Relaxed structures: FeSi

Films of FeSi with (001) faces were cut to different thicknesses. Each has the bulk's composition, and bare surfaces. The in-plane lattice was held at the bulk's, and all atoms relaxed.

The (001) surface of FeSi (P213), 4.4 Å film, relaxed in PBE (GPAW) (doubtful):
8
Lattice="4.464 0 0 0 4.464 0 0 0 16.2346" pbc="T T F"
Si 0.704 1.117 6.687
Si 3.76 3.349 6.687
Fe 2.947 1.117 7.291
Fe 1.517 3.349 7.291
Fe 0.715 1.115 8.944
Fe 3.749 3.347 8.944
Si 2.936 1.115 9.548
Si 1.528 3.347 9.548
